Relaxed structures from a DFT study of As on Sr's site in SrTiO3 (Pm-3m)

They can include metastable forms and reference structures, such as a clean host or a free molecule. Learned potentials proposed many of the starting structures, and made any amorphous part.

A periodic cell (AsO36Sr11Ti12, charge +1), relaxed in r2SCAN:
60
Lattice="3.9067 7.8133 3.9067 3.9067 3.9067 -7.8133 -3.9067 7.8133 -3.9067" pbc="T T T"
O 1.635 11.728 -9.871
O 1.982 9.746 -7.871
O 1.803 13.733 -7.869
Sr 0 11.706 -7.769
O 3.905 5.771 -6.198
Ti -1.949 9.771 -5.98
O 2 11.702 -5.976
O 3.877 13.757 -6.019
Ti 1.856 5.851 -5.866
O 1.929 7.774 -5.851
O -0.037 9.802 -5.884
O 5.707 11.704 -5.87
O 3.893 9.68 -5.845
Ti 1.996 9.794 -5.842
O -0.021 13.57 -5.805
Ti 2 13.709 -5.805
O 1.832 15.603 -5.802
O 3.882 17.407 -5.811
O 2.064 5.768 -3.966
O 5.864 9.587 -3.958
O 5.681 13.751 -3.962
Sr 0.065 7.809 -3.937
Sr 3.881 7.861 -3.863
O -2.05 9.447 -3.928
O 1.895 9.812 -3.943
Sr 3.927 11.724 -3.902
Sr 0.068 11.754 -3.942
O 2.043 13.55 -3.941
Sr 3.905 15.622 -3.922
As -3.407 8.31 -3.422
O 2.021 15.595 -2.153
O -0.038 5.977 -2.058
O 2.013 7.796 -2.065
O -1.926 11.69 -2.139
O -0.028 13.671 -2.121
Ti -1.927 5.771 -1.96
O 3.899 9.829 -2.039
Ti 5.936 9.803 -2.034
O 5.891 11.692 -2.044
O 1.855 3.87 -1.866
Ti 1.995 5.884 -1.929
O -0.034 9.634 -1.944
Ti 2.029 9.798 -1.926
O 1.852 11.695 -1.919
O 3.893 13.586 -1.894
Ti 1.892 13.731 -1.914
Ti -1.829 9.9 -1.848
Sr -0.004 3.961 -0.02
O 1.855 5.931 -0.037
Sr 0.043 7.804 0.027
Sr 3.922 7.83 -0.008
O 1.994 9.681 -0.04
O 5.799 9.851 -0.034
Sr 3.918 11.716 -0.012
Sr 0.074 11.775 0.026
O 1.902 13.713 -0.042
O 2.028 11.715 1.845
O 3.879 9.71 1.945
Ti 1.995 5.93 1.974
Ti 2.003 9.714 1.997

A periodic cell (AsO36Sr11Ti12, charge +1), relaxed in r2SCAN:
60
Lattice="3.9067 7.8133 3.9067 3.9067 3.9067 -7.8133 -3.9067 7.8133 -3.9067" pbc="T T T"
Sr 0.007 7.815 -7.795
O -1.927 9.778 -7.815
O 1.937 9.833 -7.84
Sr 0.011 11.729 -7.757
O 1.896 13.643 -7.841
O 3.907 5.685 -6.05
Ti -1.936 9.773 -5.952
O 2 7.79 -5.888
O 3.903 9.77 -5.887
O 1.946 11.713 -5.86
O 3.892 13.696 -5.904
O 1.918 15.612 -5.86
O -0.001 5.872 -5.834
Ti 1.861 5.867 -5.842
O -0.023 9.761 -5.796
Ti 1.999 9.797 -5.814
O -0.009 13.648 -5.838
Ti 2.005 13.712 -5.782
O 3.894 17.509 -5.841
Sr 0.017 3.908 -3.898
O 2.017 5.855 -3.93
Sr 0.055 7.822 -3.895
O -2.143 9.591 -3.906
O 1.976 9.742 -3.916
O 5.8 9.69 -3.922
Sr 3.93 11.74 -3.876
Sr 0.074 11.771 -3.915
O 1.98 13.653 -3.911
O 5.78 13.695 -3.927
Sr 3.898 7.864 -3.832
As -3.379 8.345 -3.38
O -2.138 7.829 -2.138
O -0.026 5.926 -1.969
O 1.952 7.807 -1.961
O -0.027 9.738 -2.011
Ti 5.934 9.82 -2.008
O 1.953 11.707 -1.989
O -0.016 13.597 -2.012
O 1.97 15.609 -2.018
O -1.94 3.916 -1.939
O 1.925 3.883 -1.907
Ti -1.921 5.784 -1.921
Ti 1.999 5.89 -1.908
O 3.902 9.746 -1.926
Ti 2.031 9.806 -1.901
O 5.796 11.702 -1.935
Ti 1.898 13.727 -1.879
Ti -1.824 9.911 -1.824
Sr 0.014 3.957 0.014
O 1.928 5.864 -0.003
Sr 3.938 7.833 0.025
O 1.909 9.791 -0.015
O 1.973 13.601 -0.013
Sr 0.054 7.819 0.055
Sr 0.067 11.775 0.068
O 1.891 3.892 1.891
O 1.891 7.811 1.89
O 3.886 9.789 1.874
Ti 1.996 5.938 1.997
Ti 2.017 9.723 2.017

A periodic cell (AsO78Sr25Ti26, charge +1), relaxed in r2SCAN:
130
Lattice="11.72 3.9067 0 0 11.72 -3.9067 3.9067 0 11.72" pbc="T T T"
O 1.985 7.803 -2.028
O 7.832 9.748 -1.988
Ti 1.889 9.803 -1.973
O 5.903 11.715 -2.046
Ti 9.743 13.592 -1.978
O 5.889 7.799 -1.854
O 3.925 9.768 -1.916
Ti 5.816 9.763 -1.945
Ti 9.741 9.798 -1.94
O 11.724 9.771 -1.893
O 11.73 13.583 -1.909
O 7.838 13.736 -1.925
O 1.992 11.718 -1.783
O 9.738 11.708 -1.705
O 1.934 1.924 0.008
O 5.88 2.037 -0.004
Sr 3.865 3.89 0.003
Sr 7.666 3.87 0.005
As 10.978 4.276 -0.002
O 5.771 5.756 -0.004
O 10.137 5.919 0.006
O 2.02 5.968 0.022
Sr 3.897 7.835 0.001
Sr 7.758 7.862 0.008
Sr 11.771 7.878 0.004
O 1.956 9.634 0.03
O 9.742 9.559 0.003
O 5.892 9.844 0.003
Sr 3.905 11.702 0.002
Sr 7.749 11.729 0.013
Sr 11.758 11.73 0.013
O 9.789 13.932 -0.037
O 9.902 3.895 1.449
O 7.856 5.793 1.801
O 1.97 11.717 1.804
O 9.789 11.724 1.752
Ti 1.892 1.928 1.915
O 3.91 1.926 1.912
O 1.985 3.914 1.861
O 5.915 7.8 1.865
O 11.726 9.741 1.919
Ti 9.754 9.836 1.937
O 7.818 13.65 1.888
Ti 9.746 13.715 1.923
Ti 5.803 1.946 1.957
O 5.833 3.906 2.036
Ti 1.948 5.849 1.98
O 3.92 5.896 2.031
Ti 5.833 5.863 1.962
O 3.91 9.73 1.964
Ti 1.945 9.764 1.957
Ti 5.851 9.774 1.986
O 7.826 9.79 1.974
O 5.84 11.714 2.04
O 11.717 13.681 1.975
O 11.736 5.892 2.135
Ti 9.719 5.958 2.074
O 1.933 7.818 2.142
O 9.728 7.786 2.096
O 5.805 1.863 3.908
O 2.056 2.104 3.939
Sr 3.913 3.903 3.898
Sr 7.73 3.88 3.941
Sr 11.733 3.894 3.894
O 9.668 5.6 3.881
O 5.963 5.936 3.896
Sr 3.92 7.811 3.915
Sr 11.731 7.842 3.925
O 13.643 9.593 3.932
O 5.853 9.679 3.905
O 9.81 9.903 3.883
Sr 3.915 11.704 3.915
Sr 7.785 11.735 3.913
Sr 11.695 11.721 3.907
O 9.739 13.53 3.892
Sr 7.76 7.877 3.958
O 13.683 13.91 3.96
O 9.769 7.791 5.688
O 5.909 11.719 5.74
O 13.646 11.706 5.667
O 5.858 3.901 5.777
O 11.718 5.848 5.767
Ti 13.667 5.836 5.799
O 3.913 5.867 5.81
O 3.914 9.684 5.84
O 7.83 9.769 5.822
Ti 5.837 1.963 5.89
O 7.828 5.848 5.939
Ti 5.862 5.892 5.869
Ti 9.758 5.865 5.912
O 5.89 7.804 5.932
O 11.731 9.742 5.906
Ti 13.662 9.723 5.872
Ti 5.788 9.824 5.912
Ti 9.724 9.772 5.853
Ti 13.651 13.567 5.876
Ti 9.717 13.666 5.855
O 11.743 13.727 5.853
O 3.9 1.952 5.976
O 9.756 3.903 6.028
O 9.796 11.715 5.96
O 13.678 7.798 6.079
O 5.956 2.039 7.81
Sr 3.954 3.942 7.798
Sr 7.778 3.9 7.838
Sr 11.653 3.858 7.793
O 5.814 5.778 7.816
O 9.875 5.986 7.814
Sr 3.946 7.819 7.815
Sr 7.786 7.833 7.823
Sr 11.675 7.854 7.79
O 9.741 9.64 7.804
O 5.951 9.79 7.824
O 13.729 9.945 7.837
Sr 7.761 11.724 7.814
Sr 11.661 11.688 7.805
O 13.655 13.335 7.833
O 13.559 5.589 7.854
O 3.914 1.967 9.597
O 9.765 3.906 9.644
Ti 13.629 5.946 9.65
O 13.666 7.791 9.609
O 7.83 5.857 9.694
Ti 5.795 1.943 9.785
O 7.823 1.947 9.809
Ti 5.85 5.884 9.774
Ti 9.733 5.86 9.794
O 5.867 3.913 9.856
O 11.764 5.817 9.925
O 13.794 3.895 10.284

A periodic cell (AsO78Sr25Ti26, charge +1), relaxed in r2SCAN:
130
Lattice="11.72 3.9067 0 0 11.72 -3.9067 3.9067 0 11.72" pbc="T T T"
O 1.755 11.717 -2.145
O 5.791 7.816 -1.959
O 7.792 9.742 -1.964
Ti 5.861 9.771 -1.951
Ti 9.763 9.766 -1.968
O 5.852 11.717 -1.967
O 9.73 11.697 -1.956
Ti 9.819 13.698 -1.994
O 1.976 7.796 -1.943
Ti 1.957 9.662 -1.947
O 3.869 9.845 -1.948
O 11.698 13.587 -1.935
O 7.796 13.65 -1.933
O 1.754 1.75 -0.004
Sr 3.967 3.941 -0.045
Sr 7.841 3.899 -0.026
O 5.865 5.839 -0.006
O 1.937 5.853 -0.007
O 9.671 5.888 -0.018
Sr 3.919 7.812 -0.001
Sr 7.79 7.823 -0.027
Sr 11.685 7.851 -0.024
O 9.766 9.741 -0.005
O 1.94 9.836 -0.034
O 5.848 9.768 -0.01
Sr 7.828 11.702 -0.021
Sr 11.687 11.711 -0.007
O 9.757 13.648 -0.008
Sr 3.954 11.678 0.052
As 0.506 0.5 0.511
O 11.715 5.66 1.755
O 3.875 1.915 1.89
Ti 5.938 1.946 1.925
O 1.89 3.88 1.901
O 5.847 3.893 1.949
O 3.886 5.815 1.93
Ti 1.924 5.929 1.943
O 1.963 7.814 1.904
O 5.82 7.793 1.927
O 7.816 9.704 1.94
O 3.895 9.769 1.936
O 11.718 9.782 1.947
O 9.741 11.699 1.948
O 11.706 13.649 1.947
O 7.796 13.669 1.915
Ti 9.752 13.658 1.925
O 9.681 3.883 1.981
Ti 5.805 5.857 1.95
O 7.797 5.879 1.981
Ti 9.66 5.851 1.961
O 9.853 7.776 1.956
Ti 1.944 9.799 1.981
Ti 5.853 9.754 1.977
Ti 9.757 9.753 1.952
O 5.867 11.708 1.96
Ti 2.079 2.082 2.08
O 1.913 1.9 3.876
O 5.807 1.941 3.89
Sr 7.805 3.893 3.912
O 1.954 5.844 3.878
O 5.827 5.846 3.893
O 9.841 5.855 3.873
Sr 3.898 7.83 3.921
Sr 7.776 7.828 3.93
O 5.858 9.722 3.887
O 9.761 9.75 3.896
Sr 3.898 11.703 3.94
Sr 7.819 11.69 3.886
Sr 11.709 11.74 3.919
O 13.659 13.649 3.884
O 9.705 13.662 3.9
Sr 11.696 3.882 3.955
Sr 3.949 3.971 3.972
Sr 11.683 7.864 3.962
Ti 5.855 1.952 5.808
O 5.845 3.892 5.841
O 9.764 3.895 5.841
O 7.815 5.84 5.804
O 9.757 7.8 5.846
O 13.675 7.801 5.811
O 3.889 9.697 5.792
O 7.803 9.744 5.839
O 11.708 9.748 5.845
O 5.89 11.697 5.768
O 13.65 11.707 5.83
Ti 9.784 13.669 5.842
O 11.696 13.651 5.82
O 3.895 1.929 5.854
O 13.656 3.904 5.864
O 3.9 5.853 5.858
Ti 5.856 5.881 5.857
Ti 9.767 5.855 5.857
O 11.714 5.855 5.858
Ti 13.665 5.875 5.941
O 5.863 7.789 5.851
Ti 5.822 9.795 5.903
Ti 9.736 9.76 5.859
Ti 13.658 9.799 5.853
O 9.737 11.711 5.853
Ti 13.706 13.719 5.896
O 5.88 1.973 7.8
Sr 3.886 3.925 7.8
Sr 7.83 3.908 7.781
Sr 11.705 3.902 7.823
O 5.874 5.82 7.815
O 9.733 5.854 7.794
O 13.649 5.876 7.797
Sr 3.893 7.826 7.799
Sr 7.817 7.794 7.795
Sr 11.717 7.816 7.83
O 5.889 9.693 7.792
O 9.741 9.757 7.806
O 13.661 9.752 7.795
Sr 7.859 11.696 7.787
Sr 11.728 11.709 7.797
O 13.586 13.602 7.796
O 9.782 13.673 7.807
Ti 5.865 1.927 9.662
O 3.885 1.978 9.685
O 13.59 3.898 9.685
O 3.905 5.859 9.748
O 11.693 5.884 9.725
O 13.667 7.807 9.747
O 7.774 1.962 9.848
O 5.846 3.871 9.839
O 9.757 3.9 9.751
Ti 5.869 5.804 9.768
O 7.799 5.827 9.774
Ti 13.711 5.841 9.821
Ti 9.787 5.859 9.754

A periodic cell (AsO78Sr25Ti26, charge +1), relaxed in r2SCAN:
130
Lattice="11.72 3.9067 0 0 11.72 -3.9067 3.9067 0 11.72" pbc="T T T"
O 1.642 11.722 -2.057
O 2.046 7.811 -2.042
Ti 9.776 9.789 -1.972
O 3.866 9.922 -1.991
O 5.93 11.723 -2.05
O 7.794 13.745 -1.994
Ti 9.836 13.705 -1.992
O 5.729 7.821 -1.91
Ti 1.972 9.674 -1.95
O 7.787 9.674 -1.931
Ti 5.871 9.786 -1.943
O 9.647 11.703 -1.929
O 11.695 13.501 -1.924
O 1.85 1.649 -0.01
O 5.814 2.021 -0.009
Sr 3.973 3.943 -0.044
Sr 7.847 3.908 -0.02
O 5.948 5.776 -0.015
O 1.856 5.939 -0.021
O 9.58 5.921 -0.025
Sr 3.907 7.826 -0.001
Sr 7.788 7.835 -0.023
Sr 11.685 7.868 -0.025
O 9.817 9.718 -0.016
O 1.961 9.771 -0.047
O 5.812 9.845 -0.02
Sr 3.95 11.694 0.049
Sr 7.83 11.713 -0.026
Sr 11.689 11.72 -0.003
O 9.717 13.686 -0.013
As 0.498 0.505 0.497
O 11.714 5.766 1.638
O 1.976 3.882 1.813
O 3.891 5.89 1.835
O 5.887 7.797 1.839
Ti 5.94 1.96 1.917
O 9.776 3.89 1.945
Ti 1.922 5.941 1.937
Ti 5.801 5.871 1.947
O 3.892 9.713 1.95
O 7.816 9.772 1.89
O 1.987 11.72 1.881
O 9.799 11.704 1.905
Ti 9.753 13.671 1.919
O 11.702 13.709 1.907
O 3.871 1.831 1.963
O 5.765 3.896 2.021
Ti 9.662 5.857 1.966
O 1.901 7.816 1.966
O 9.787 7.782 1.975
O 11.722 9.719 2.001
Ti 1.944 9.82 1.982
Ti 5.849 9.768 1.984
Ti 9.753 9.767 1.95
O 5.805 11.711 2.038
O 7.795 13.613 1.966
Ti 2.076 2.085 2.07
O 7.802 5.805 2.059
O 5.878 1.854 3.89
O 1.823 1.978 3.864
Sr 7.811 3.895 3.903
O 2.026 5.786 3.866
O 9.918 5.829 3.864
O 5.748 5.933 3.882
Sr 3.894 7.847 3.912
Sr 7.777 7.833 3.916
O 5.885 9.644 3.875
O 9.714 9.793 3.886
Sr 3.894 11.725 3.933
Sr 7.826 11.702 3.871
Sr 11.712 11.757 3.909
O 9.749 13.623 3.894
O 13.621 13.711 3.873
Sr 11.698 3.895 3.957
Sr 3.946 3.978 3.961
Sr 11.683 7.88 3.953
O 7.812 5.892 5.723
O 3.89 9.752 5.748
O 5.923 11.706 5.665
O 3.889 1.993 5.769
Ti 5.854 1.968 5.798
O 5.899 3.892 5.75
O 9.805 7.806 5.794
O 11.708 9.81 5.777
Ti 13.662 9.817 5.847
O 13.701 11.711 5.769
Ti 9.796 13.683 5.831
O 9.709 3.899 5.868
O 3.9 5.801 5.916
O 11.709 5.799 5.929
Ti 5.86 5.892 5.854
Ti 9.769 5.869 5.856
Ti 13.668 5.901 5.937
O 5.816 7.792 5.924
O 13.614 7.803 5.859
O 7.802 9.709 5.857
Ti 5.83 9.815 5.901
Ti 9.74 9.772 5.859
O 9.689 11.718 5.892
O 11.691 13.606 5.862
Ti 13.717 13.741 5.899
O 5.801 2.064 7.799
Sr 3.89 3.939 7.806
Sr 7.839 3.905 7.775
Sr 11.715 3.918 7.821
O 5.94 5.75 7.803
O 13.73 5.824 7.791
O 9.651 5.901 7.784
Sr 3.903 7.836 7.79
Sr 7.826 7.811 7.788
Sr 11.725 7.837 7.815
O 9.777 9.707 7.793
O 5.861 9.795 7.781
O 13.6 9.801 7.783
Sr 7.869 11.707 7.786
Sr 11.733 11.719 7.793
O 13.626 13.568 7.787
O 11.686 5.946 9.634
Ti 5.869 1.941 9.656
O 9.803 3.905 9.688
O 13.535 3.906 9.724
O 3.899 5.937 9.672
O 13.722 7.814 9.703
O 3.884 1.93 9.773
O 7.765 2.013 9.785
Ti 5.887 5.809 9.768
O 7.795 5.777 9.839
Ti 9.798 5.876 9.755
Ti 13.715 5.864 9.829
O 5.783 3.884 9.9

A periodic cell (AsO36Sr11Ti12, charge +1), relaxed in r2SCAN:
60
Lattice="3.9067 7.8133 3.9067 3.9067 3.9067 -7.8133 -3.9067 7.8133 -3.9067" pbc="T T T"
Ti 1.875 9.817 -9.813
Ti 1.865 13.631 -9.773
O 1.953 7.781 -9.693
O 0.04 9.699 -9.662
Sr 3.853 11.722 -7.855
Sr 3.86 7.779 -7.847
O 2.028 9.783 -7.799
Sr -0.034 11.712 -7.824
O 2.003 13.655 -7.792
O -1.9 7.825 -5.913
O 1.975 7.791 -5.93
O 0.019 9.748 -5.896
Ti 1.896 9.782 -5.91
Ti 1.903 13.657 -5.872
O 1.991 15.651 -5.927
Ti 1.903 5.92 -5.807
O 3.935 5.936 -5.752
O 5.851 7.851 -5.769
Ti -2.033 9.743 -5.796
O 3.939 9.824 -5.777
O 1.926 11.723 -5.845
O 3.946 13.617 -5.813
O 6.055 11.723 -5.639
O 1.955 2.035 -3.93
O 1.936 5.778 -3.93
Sr -0.105 7.829 -3.901
Sr 3.853 7.803 -3.885
O 1.93 9.738 -3.916
O -1.907 9.843 -3.888
O 6.05 9.975 -3.901
Sr -0.017 11.702 -3.928
Sr 3.74 11.728 -3.9
As 6.931 11.717 -3.91
O 6.045 13.469 -3.902
O 1.97 13.698 -3.92
Sr 3.853 15.634 -3.896
O 6.025 11.72 -2.163
O 0.036 2.055 -2.032
O 0.015 5.823 -1.957
Ti 1.893 5.841 -1.959
O 3.914 5.912 -1.953
O 1.944 7.804 -2.001
Ti 1.887 9.755 -2.006
O 3.949 9.774 -1.989
O 1.998 11.698 -1.957
O 0.026 13.585 -2.043
O 3.954 13.648 -2.004
O 2.022 3.932 -1.904
O -1.885 7.815 -1.906
Ti 5.824 9.709 -1.875
O 0.01 9.803 -1.935
Ti 1.866 13.699 -1.938
O 1.922 5.943 0.029
Sr 3.868 7.794 0.037
O 1.96 9.686 0.021
Sr 3.85 11.729 -0.007
Sr -0.034 11.754 -0.039
O 2.008 13.6 0.002
Ti 1.9 5.793 1.899
Ti 1.907 9.835 1.882

A periodic cell (AsO36Sr11Ti12, charge +1), relaxed in HSE06:
60
Lattice="3.9067 7.8133 3.9067 3.9067 3.9067 -7.8133 -3.9067 7.8133 -3.9067" pbc="T T T"
Ti 1.871 13.628 -9.826
O 2.018 11.715 -9.638
Sr 3.853 11.716 -7.865
O 2.326 5.894 -7.812
O 1.971 9.673 -7.797
Sr -0.02 11.726 -7.814
O 2.064 13.791 -7.768
O 1.982 11.72 -5.952
O 0.047 9.777 -5.856
Ti 1.901 9.807 -5.944
O 3.959 9.802 -5.868
O 0.042 13.675 -5.902
Ti 1.906 13.659 -5.889
O 3.96 17.501 -5.86
Ti 1.891 5.964 -5.76
O 1.979 7.795 -5.782
Ti 5.814 9.655 -5.792
Ti -2.033 9.758 -5.846
O 3.967 5.883 -5.715
O 3.98 13.659 -5.739
O 1.967 15.621 -5.684
O 5.984 11.716 -5.358
O 2.035 2.162 -3.963
O 1.922 5.662 -3.957
O -1.807 5.892 -3.909
Sr 3.881 7.797 -3.883
Sr -0.08 7.858 -3.919
O 5.858 9.467 -3.905
O -1.918 9.721 -3.907
O 1.989 9.85 -3.902
Sr -0.024 11.714 -3.92
Sr 3.753 11.722 -3.897
As 7.051 12.066 -3.91
O 1.925 13.549 -3.889
Sr 3.862 15.668 -3.917
O 5.997 11.712 -2.445
Ti -2.04 5.938 -2.059
O 2 7.798 -2.106
O 3.994 13.645 -2.062
O 2.047 15.636 -2.115
O 0.039 9.755 -1.97
Ti 1.9 9.768 -2.037
O 0.032 13.623 -1.966
Ti 1.851 13.711 -1.976
O 0.046 5.867 -1.913
Ti 1.894 5.868 -1.886
Ti 5.828 9.672 -1.95
O 3.965 9.798 -1.915
O 1.992 3.932 -1.809
O 1.988 11.684 -1.829
Sr -0.014 11.725 -0.072
Sr 0.003 3.968 -0.034
O 1.991 6.05 0.026
Sr 3.896 7.797 0.007
O 1.92 9.547 0.048
Sr 3.874 11.73 -0.002
O 1.974 3.906 1.807
O 3.96 9.781 1.814
Ti 1.897 9.867 1.843
O 1.992 11.684 1.874

A periodic cell (AsO36Sr11Ti12, charge +1), relaxed in DD-RSH-CAM:
60
Lattice="3.9067 7.8133 3.9067 3.9067 3.9067 -7.8133 -3.9067 7.8133 -3.9067" pbc="T T T"
Ti 1.874 13.627 -9.826
O 2.019 11.716 -9.657
O 2.309 5.882 -7.808
O 1.979 9.694 -7.798
Sr -0.015 11.718 -7.805
O 2.051 13.768 -7.775
O 0.05 9.776 -5.861
Ti 1.908 9.807 -5.936
O 3.961 9.795 -5.863
O 1.985 11.719 -5.935
O 0.039 13.672 -5.894
Ti 1.908 13.657 -5.887
O 3.956 17.501 -5.85
Ti 1.901 5.976 -5.753
O 1.984 7.8 -5.793
Ti 5.823 9.651 -5.795
Ti -2.023 9.759 -5.844
O 3.98 13.663 -5.752
O 3.966 5.881 -5.723
O 1.967 15.616 -5.703
O 5.977 11.718 -5.354
O 2.026 2.144 -3.969
O 1.933 5.682 -3.95
O -1.821 5.877 -3.912
Sr 3.89 7.797 -3.877
Sr -0.088 7.857 -3.917
O 5.868 9.475 -3.907
O -1.91 9.737 -3.912
O 1.986 9.838 -3.902
Sr -0.029 11.712 -3.926
Sr 3.746 11.722 -3.894
As 7.017 12.069 -3.907
O 1.936 13.566 -3.893
Sr 3.856 15.677 -3.909
O 5.985 11.713 -2.449
Ti -2.039 5.938 -2.056
O 1.998 7.797 -2.084
O 2.037 15.634 -2.103
Ti 5.835 9.664 -1.958
O 0.039 9.754 -1.971
Ti 1.904 9.763 -2.034
O 0.033 13.613 -1.976
Ti 1.857 13.711 -1.97
O 4 13.651 -2.048
O 0.045 5.864 -1.917
Ti 1.899 5.868 -1.883
O 3.964 9.791 -1.93
O 1.985 11.684 -1.853
O 1.981 3.93 -1.831
Sr -0.056 7.811 -0.058
Sr -0.014 11.718 -0.069
Sr 0.006 3.966 -0.031
O 1.986 6.034 0.031
Sr 3.902 7.798 0.002
O 1.929 9.571 0.048
Sr 3.875 11.736 -0.008
O 1.974 3.903 1.829
O 3.963 9.789 1.822
Ti 1.906 9.879 1.844
O 1.995 11.69 1.883

A periodic cell (AsO36Sr11Ti12, charge +1), relaxed in r2SCAN:
60
Lattice="3.9067 7.8133 3.9067 3.9067 3.9067 -7.8133 -3.9067 7.8133 -3.9067" pbc="T T T"
Ti 1.887 13.635 -9.817
O 2.008 11.719 -9.624
Sr 3.851 11.708 -7.853
O 2.323 5.898 -7.81
Sr -0.012 7.844 -7.819
O 1.962 9.657 -7.815
Sr 0.008 11.718 -7.816
O 2.064 13.812 -7.786
O 1.977 11.723 -5.974
Ti -2.012 9.76 -5.852
Ti 1.91 9.8 -5.926
O 3.944 9.811 -5.873
O 0.018 13.675 -5.914
Ti 1.913 13.664 -5.885
O 3.937 17.498 -5.864
Ti 1.908 5.952 -5.756
O 1.976 7.801 -5.768
Ti 5.837 9.676 -5.807
O 0.027 9.779 -5.848
O 3.94 5.885 -5.698
O 3.969 13.647 -5.731
O 1.972 15.615 -5.668
O 5.99 11.721 -5.357
O 2.032 2.176 -3.953
O 1.904 5.648 -3.935
O -1.804 5.898 -3.921
Sr 3.899 7.808 -3.88
Sr -0.08 7.853 -3.914
O 5.847 9.47 -3.898
O -1.937 9.704 -3.912
O 1.989 9.866 -3.92
Sr -0.016 11.712 -3.923
Sr 3.773 11.712 -3.898
As 7.07 12.078 -3.908
O 1.911 13.529 -3.901
O 6.005 11.715 -2.442
O 1.989 7.8 -2.123
O 3.98 13.634 -2.075
O 2.051 15.632 -2.129
Ti -2.026 5.933 -2.042
Ti 5.843 9.682 -1.954
O 0.017 9.757 -1.99
Ti 1.908 9.761 -2.023
O 0.017 13.623 -1.955
Ti 1.877 13.706 -1.969
O 0.025 5.866 -1.906
Ti 1.906 5.868 -1.894
O 3.946 9.804 -1.914
O 1.974 3.928 -1.794
O 1.976 11.689 -1.829
Sr -0.002 11.733 -0.059
Sr 0.017 3.967 -0.026
O 1.994 6.072 0.039
Sr 3.922 7.798 0.01
O 1.906 9.538 0.026
Sr 3.881 11.724 -0.01
O 1.963 3.905 1.799
O 3.939 9.774 1.805
Ti 1.916 9.858 1.843
O 1.986 11.693 1.857
